Orthorhombic SnSi3Ge4C8 from first principles

This crystal was derived from SiC (F-43m) by making a 2 + 2 superlattice of Si and Ge (001) planes, then replacing 25% of the Si by Sn in an ordered pattern.

HSE06: hybrid DFT (our DFT code), gave the structure
r2SCAN: meta-GGA DFT (our DFT code), relaxed for itself
PET-OMat-S: machine-learned potential, relaxed for itself

Computing times, on virtual CPUs of a shared AMD EPYC server
Method | k-points | One run
HSE06 (our DFT code) | 6×6×6 | 90 s on 6 CPUs
r2SCAN (our DFT code) | 6×6×6 | 1.8 min on 1 CPU
r2SCAN+D3(BJ)-ATM (our DFT code) | 6×6×6 | 2.5 min on 2 CPUs
TASK (GPAW) | 6×6×6 | not given
N12-SX (VASP) | 3×3×3 | not given
G0W0@PBE (VASP) | 3×3×3 | not given
evGW@r2SCAN (VASP) | 2×2×2 | not given
PET-OMat-S | n/a | under 1 s on 1 CPU
One run is the wall time to compute the 16-atom cell from scratch, at fixed geometry with those k-points, plus any analysis of its bands, orbitals and charges, which differs between methods.

The formation energy's elemental references include diamond-cubic C.

Method | Band gap (eV) | Formation energy (eV/atom) | Volume per atom (Å³) | Bulk modulus (GPa)
HSE06 | 2.37 | 0.198 | 11.67 | n/a
r2SCAN | 1.89 | 0.149 | 11.74 | n/a
PET-OMat-S | n/a | 0.214 | 11.98 | 171

In HSE06 the gap is direct in this ordered cell. evGW@r2SCAN tends to overestimate gaps. The self-consistent evGW@r2SCAN in the program VASP gives a band gap of 2.33 eV.

At 0 K, PBEsol in our DFT code finds no imaginary vibration at the zone centre. In HSE06 it is unstable against its elements.

The crystal is orthorhombic (Fmm2). Its primitive cell in extended XYZ format, in Å:
16
Lattice="-3.2097 -3.2119 0 3.2097 -3.2119 0 -3.2097 0 9.056" pbc="T T T"
C -1.635 -3.212 1.098
C 1.635 -3.212 1.098
C -1.467 -3.212 5.778
C -4.952 -3.212 5.778
C 0 -4.676 3.385
C 0 -1.747 3.385
C -3.21 -1.639 7.852
C -3.21 -4.785 7.852
Ge 0 -3.212 8.98
Ge -3.21 -3.212 9.037
Ge -1.605 -1.606 2.243
Ge -1.605 -4.818 2.243
Sn -3.21 -3.212 4.575
Si 0 -3.212 4.575
Si -1.605 -1.606 6.812
Si -1.605 -4.818 6.812